Relaxed structures: Ti3Ir2Pt

Biaxial strain was applied to Ti3Ir2Pt in the (001) plane. Positive strain is tensile. The atoms and the rest of the lattice relaxed, so that the only stress is the imposed one.

Ti3Ir2Pt (P4/mmm), relaxed in AM05 (VASP):
{"group": "P4/mmm", "cell": {"a": 2.863, "c": 10.759}, "sites": [["Ir", "2h", 0.5, 0.5, 0.1611], ["Pt", "1d", 0.5, 0.5, 0.5], ["Ti", "1a", 0, 0, 0], ["Ti", "2g", 0, 0, 0.3238]]}

Ti3Ir2Pt (P4/mmm), relaxed in revTPSS (VASP):
{"group": "P4/mmm", "cell": {"a": 2.872, "c": 10.79}, "sites": [["Ir", "2h", 0.5, 0.5, 0.1608], ["Pt", "1d", 0.5, 0.5, 0.5], ["Ti", "1a", 0, 0, 0], ["Ti", "2g", 0, 0, 0.3242]]}

Ti3Ir2Pt (P4/mmm), relaxed in mBEEF (VASP):
{"group": "P4/mmm", "cell": {"a": 2.858, "c": 10.797}, "sites": [["Ir", "2h", 0.5, 0.5, 0.1622], ["Pt", "1d", 0.5, 0.5, 0.5], ["Ti", "1a", 0, 0, 0], ["Ti", "2g", 0, 0, 0.3237]]}

Ti3Ir2Pt (P4/mmm), relaxed in HSE06 (our DFT code):
{"group": "P4/mmm", "cell": {"a": 2.878, "c": 10.815}, "sites": [["Ir", "2h", 0.5, 0.5, 0.1624], ["Pt", "1d", 0.5, 0.5, 0.5], ["Ti", "1a", 0, 0, 0], ["Ti", "2g", 0, 0, 0.3231]]}

Ti3Ir2Pt (P4/mmm), relaxed in HISS+SOC (our DFT code):
{"group": "P4/mmm", "cell": {"a": 2.862, "c": 10.857}, "sites": [["Ir", "2h", 0.5, 0.5, 0.1651], ["Pt", "1d", 0.5, 0.5, 0.5], ["Ti", "1a", 0, 0, 0], ["Ti", "2g", 0, 0, 0.3239]]}

Ti3Ir2Pt (P4/mmm), relaxed in LDA (SIESTA):
{"group": "P4/mmm", "cell": {"a": 2.856, "c": 10.64}, "sites": [["Ir", "2h", 0.5, 0.5, 0.1611], ["Pt", "1d", 0.5, 0.5, 0.5], ["Ti", "1a", 0, 0, 0], ["Ti", "2g", 0, 0, 0.3241]]}

Ti3Ir2Pt (P4/mmm), -2.4% biaxial strain in the (001) plane, relaxed in r2SCAN (our DFT code):
{"group": "P4/mmm", "cell": {"a": 2.819, "c": 11.058}, "sites": [["Ir", "2h", 0.5, 0.5, 0.1627], ["Pt", "1d", 0.5, 0.5, 0.5], ["Ti", "1a", 0, 0, 0], ["Ti", "2g", 0, 0, 0.3241]]}

Ti3Ir2Pt (P4/mmm), -2.4% biaxial strain in the (001) plane, relaxed in PBEsol (our DFT code):
{"group": "P4/mmm", "cell": {"a": 2.799, "c": 11.037}, "sites": [["Ir", "2h", 0.5, 0.5, 0.1627], ["Pt", "1d", 0.5, 0.5, 0.5], ["Ti", "1a", 0, 0, 0], ["Ti", "2g", 0, 0, 0.3245]]}

Ti3Ir2Pt (P4/mmm), -2.4% biaxial strain in the (001) plane, relaxed in mBEEF (VASP):
{"group": "P4/mmm", "cell": {"a": 2.789, "c": 11.032}, "sites": [["Ir", "2h", 0.5, 0.5, 0.1633], ["Pt", "1d", 0.5, 0.5, 0.5], ["Ti", "1a", 0, 0, 0], ["Ti", "2g", 0, 0, 0.3246]]}

Ti3Ir2Pt (P4/mmm), -2.4% biaxial strain in the (001) plane, relaxed in HSE06 (our DFT code):
{"group": "P4/mmm", "cell": {"a": 2.809, "c": 11.056}, "sites": [["Ir", "2h", 0.5, 0.5, 0.1638], ["Pt", "1d", 0.5, 0.5, 0.5], ["Ti", "1a", 0, 0, 0], ["Ti", "2g", 0, 0, 0.3239]]}

Ti3Ir2Pt (P4/mmm), -2.4% biaxial strain in the (001) plane, relaxed in HISS+SOC (our DFT code):
{"group": "P4/mmm", "cell": {"a": 2.794, "c": 11.059}, "sites": [["Ir", "2h", 0.5, 0.5, 0.1652], ["Pt", "1d", 0.5, 0.5, 0.5], ["Ti", "1a", 0, 0, 0], ["Ti", "2g", 0, 0, 0.3241]]}

Ti3Ir2Pt (P4/mmm), -2.4% biaxial strain in the (001) plane, relaxed in LDA (SIESTA):
{"group": "P4/mmm", "cell": {"a": 2.787, "c": 10.911}, "sites": [["Ir", "2h", 0.5, 0.5, 0.1625], ["Pt", "1d", 0.5, 0.5, 0.5], ["Ti", "1a", 0, 0, 0], ["Ti", "2g", 0, 0, 0.3247]]}

Ti3Ir2Pt (P4/mmm), -1.2% biaxial strain in the (001) plane, relaxed in r2SCAN (our DFT code):
{"group": "P4/mmm", "cell": {"a": 2.853, "c": 10.935}, "sites": [["Ir", "2h", 0.5, 0.5, 0.1621], ["Pt", "1d", 0.5, 0.5, 0.5], ["Ti", "1a", 0, 0, 0], ["Ti", "2g", 0, 0, 0.3238]]}

Ti3Ir2Pt (P4/mmm), -1.2% biaxial strain in the (001) plane, relaxed in PBEsol (our DFT code):
{"group": "P4/mmm", "cell": {"a": 2.833, "c": 10.899}, "sites": [["Ir", "2h", 0.5, 0.5, 0.162], ["Pt", "1d", 0.5, 0.5, 0.5], ["Ti", "1a", 0, 0, 0], ["Ti", "2g", 0, 0, 0.3241]]}

Ti3Ir2Pt (P4/mmm), -1.2% biaxial strain in the (001) plane, relaxed in mBEEF (VASP):
{"group": "P4/mmm", "cell": {"a": 2.824, "c": 10.897}, "sites": [["Ir", "2h", 0.5, 0.5, 0.1629], ["Pt", "1d", 0.5, 0.5, 0.5], ["Ti", "1a", 0, 0, 0], ["Ti", "2g", 0, 0, 0.3244]]}

Ti3Ir2Pt (P4/mmm), -1.2% biaxial strain in the (001) plane, relaxed in HSE06 (our DFT code):
{"group": "P4/mmm", "cell": {"a": 2.844, "c": 10.939}, "sites": [["Ir", "2h", 0.5, 0.5, 0.1635], ["Pt", "1d", 0.5, 0.5, 0.5], ["Ti", "1a", 0, 0, 0], ["Ti", "2g", 0, 0, 0.3236]]}

Ti3Ir2Pt (P4/mmm), -1.2% biaxial strain in the (001) plane, relaxed in HISS+SOC (our DFT code):
{"group": "P4/mmm", "cell": {"a": 2.828, "c": 10.961}, "sites": [["Ir", "2h", 0.5, 0.5, 0.1651], ["Pt", "1d", 0.5, 0.5, 0.5], ["Ti", "1a", 0, 0, 0], ["Ti", "2g", 0, 0, 0.3239]]}

Ti3Ir2Pt (P4/mmm), -1.2% biaxial strain in the (001) plane, relaxed in LDA (SIESTA):
{"group": "P4/mmm", "cell": {"a": 2.821, "c": 10.771}, "sites": [["Ir", "2h", 0.5, 0.5, 0.1618], ["Pt", "1d", 0.5, 0.5, 0.5], ["Ti", "1a", 0, 0, 0], ["Ti", "2g", 0, 0, 0.3244]]}

Ti3Ir2Pt (P4/mmm), +1.2% biaxial strain in the (001) plane, relaxed in r2SCAN (our DFT code):
{"group": "P4/mmm", "cell": {"a": 2.923, "c": 10.699}, "sites": [["Ir", "2h", 0.5, 0.5, 0.1602], ["Pt", "1d", 0.5, 0.5, 0.5], ["Ti", "1a", 0, 0, 0], ["Ti", "2g", 0, 0, 0.3235]]}

Ti3Ir2Pt (P4/mmm), +1.2% biaxial strain in the (001) plane, relaxed in PBEsol (our DFT code):
{"group": "P4/mmm", "cell": {"a": 2.902, "c": 10.654}, "sites": [["Ir", "2h", 0.5, 0.5, 0.1603], ["Pt", "1d", 0.5, 0.5, 0.5], ["Ti", "1a", 0, 0, 0], ["Ti", "2g", 0, 0, 0.3236]]}

Ti3Ir2Pt (P4/mmm), +1.2% biaxial strain in the (001) plane, relaxed in mBEEF (VASP):
{"group": "P4/mmm", "cell": {"a": 2.892, "c": 10.679}, "sites": [["Ir", "2h", 0.5, 0.5, 0.1617], ["Pt", "1d", 0.5, 0.5, 0.5], ["Ti", "1a", 0, 0, 0], ["Ti", "2g", 0, 0, 0.3241]]}

Ti3Ir2Pt (P4/mmm), +1.2% biaxial strain in the (001) plane, relaxed in HSE06 (our DFT code):
{"group": "P4/mmm", "cell": {"a": 2.913, "c": 10.695}, "sites": [["Ir", "2h", 0.5, 0.5, 0.1582], ["Pt", "1d", 0.5, 0.5, 0.5], ["Ti", "1a", 0, 0, 0], ["Ti", "2g", 0, 0, 0.3225]]}

Ti3Ir2Pt (P4/mmm), +1.2% biaxial strain in the (001) plane, relaxed in HISS+SOC (our DFT code):
{"group": "P4/mmm", "cell": {"a": 2.897, "c": 10.761}, "sites": [["Ir", "2h", 0.5, 0.5, 0.1651], ["Pt", "1d", 0.5, 0.5, 0.5], ["Ti", "1a", 0, 0, 0], ["Ti", "2g", 0, 0, 0.3239]]}

Ti3Ir2Pt (P4/mmm), +1.2% biaxial strain in the (001) plane, relaxed in LDA (SIESTA):
{"group": "P4/mmm", "cell": {"a": 2.89, "c": 10.502}, "sites": [["Ir", "2h", 0.5, 0.5, 0.1603], ["Pt", "1d", 0.5, 0.5, 0.5], ["Ti", "1a", 0, 0, 0], ["Ti", "2g", 0, 0, 0.3242]]}

Ti3Ir2Pt (P4/mmm), +2.4% biaxial strain in the (001) plane, relaxed in r2SCAN (our DFT code):
{"group": "P4/mmm", "cell": {"a": 2.957, "c": 10.513}, "sites": [["Ir", "2h", 0.5, 0.5, 0.1587], ["Pt", "1d", 0.5, 0.5, 0.5], ["Ti", "1a", 0, 0, 0], ["Ti", "2g", 0, 0, 0.3245]]}

Ti3Ir2Pt (P4/mmm), +2.4% biaxial strain in the (001) plane, relaxed in PBEsol (our DFT code):
{"group": "P4/mmm", "cell": {"a": 2.937, "c": 10.477}, "sites": [["Ir", "2h", 0.5, 0.5, 0.1591], ["Pt", "1d", 0.5, 0.5, 0.5], ["Ti", "1a", 0, 0, 0], ["Ti", "2g", 0, 0, 0.3241]]}

Ti3Ir2Pt (P4/mmm), +2.4% biaxial strain in the (001) plane, relaxed in AM05 (VASP):
{"group": "P4/mmm", "cell": {"a": 2.931, "c": 10.458}, "sites": [["Ir", "2h", 0.5, 0.5, 0.1589], ["Pt", "1d", 0.5, 0.5, 0.5], ["Ti", "1a", 0, 0, 0], ["Ti", "2g", 0, 0, 0.3241]]}

Ti3Ir2Pt (P4/mmm), +2.4% biaxial strain in the (001) plane, relaxed in revTPSS (VASP):
{"group": "P4/mmm", "cell": {"a": 2.941, "c": 10.478}, "sites": [["Ir", "2h", 0.5, 0.5, 0.1587], ["Pt", "1d", 0.5, 0.5, 0.5], ["Ti", "1a", 0, 0, 0], ["Ti", "2g", 0, 0, 0.3246]]}

Ti3Ir2Pt (P4/mmm), +2.4% biaxial strain in the (001) plane, relaxed in mBEEF (VASP):
{"group": "P4/mmm", "cell": {"a": 2.926, "c": 10.515}, "sites": [["Ir", "2h", 0.5, 0.5, 0.1609], ["Pt", "1d", 0.5, 0.5, 0.5], ["Ti", "1a", 0, 0, 0], ["Ti", "2g", 0, 0, 0.3253]]}

Ti3Ir2Pt (P4/mmm), +2.4% biaxial strain in the (001) plane, relaxed in HSE06 (our DFT code):
{"group": "P4/mmm", "cell": {"a": 2.947, "c": 10.561}, "sites": [["Ir", "2h", 0.5, 0.5, 0.1535], ["Pt", "1d", 0.5, 0.5, 0.5], ["Ti", "1a", 0, 0, 0], ["Ti", "2g", 0, 0, 0.3222]]}

Ti3Ir2Pt (P4/mmm), +2.4% biaxial strain in the (001) plane, relaxed in HISS+SOC (our DFT code):
{"group": "P4/mmm", "cell": {"a": 2.931, "c": 10.578}, "sites": [["Ir", "2h", 0.5, 0.5, 0.1531], ["Pt", "1d", 0.5, 0.5, 0.5], ["Ti", "1a", 0, 0, 0], ["Ti", "2g", 0, 0, 0.3223]]}

Ti3Ir2Pt (P4/mmm), +2.4% biaxial strain in the (001) plane, relaxed in LDA (SIESTA):
{"group": "P4/mmm", "cell": {"a": 2.924, "c": 10.331}, "sites": [["Ir", "2h", 0.5, 0.5, 0.1597], ["Pt", "1d", 0.5, 0.5, 0.5], ["Ti", "1a", 0, 0, 0], ["Ti", "2g", 0, 0, 0.325]]}

Ti3Ir2Pt (P4/mmm), +2.4% biaxial strain in the (001) plane, other dimensions held, relaxed in r2SCAN (our DFT code):
{"group": "P4/mmm", "cell": {"a": 2.957, "c": 10.827}, "sites": [["Ir", "2h", 0.5, 0.5, 0.1597], ["Pt", "1d", 0.5, 0.5, 0.5], ["Ti", "1a", 0, 0, 0], ["Ti", "2g", 0, 0, 0.3228]]}

Ti3Ir2Pt (P4/mmm), +2.4% biaxial strain in the (001) plane, other dimensions held, relaxed in PBEsol (our DFT code):
{"group": "P4/mmm", "cell": {"a": 2.937, "c": 10.778}, "sites": [["Ir", "2h", 0.5, 0.5, 0.1597], ["Pt", "1d", 0.5, 0.5, 0.5], ["Ti", "1a", 0, 0, 0], ["Ti", "2g", 0, 0, 0.3229]]}

Ti3Ir2Pt (P4/mmm), +2.4% biaxial strain in the (001) plane, other dimensions held, relaxed in mBEEF (VASP):
{"group": "P4/mmm", "cell": {"a": 2.926, "c": 10.797}, "sites": [["Ir", "2h", 0.5, 0.5, 0.1612], ["Pt", "1d", 0.5, 0.5, 0.5], ["Ti", "1a", 0, 0, 0], ["Ti", "2g", 0, 0, 0.3237]]}

Ti3Ir2Pt (P4/mmm), +2.4% biaxial strain in the (001) plane, other dimensions held, relaxed in HSE06 (our DFT code):
{"group": "P4/mmm", "cell": {"a": 2.947, "c": 10.816}, "sites": [["Ir", "2h", 0.5, 0.5, 0.1547], ["Pt", "1d", 0.5, 0.5, 0.5], ["Ti", "1a", 0, 0, 0], ["Ti", "2g", 0, 0, 0.3216]]}

Ti3Ir2Pt (P4/mmm), +2.4% biaxial strain in the (001) plane, other dimensions held, relaxed in HISS+SOC (our DFT code):
{"group": "P4/mmm", "cell": {"a": 2.931, "c": 10.859}, "sites": [["Ir", "2h", 0.5, 0.5, 0.1659], ["Pt", "1d", 0.5, 0.5, 0.5], ["Ti", "1a", 0, 0, 0], ["Ti", "2g", 0, 0, 0.3234]]}

Ti3Ir2Pt (P4/mmm), +2.4% biaxial strain in the (001) plane, other dimensions held, relaxed in LDA (SIESTA):
{"group": "P4/mmm", "cell": {"a": 2.924, "c": 10.64}, "sites": [["Ir", "2h", 0.5, 0.5, 0.1598], ["Pt", "1d", 0.5, 0.5, 0.5], ["Ti", "1a", 0, 0, 0], ["Ti", "2g", 0, 0, 0.3235]]}
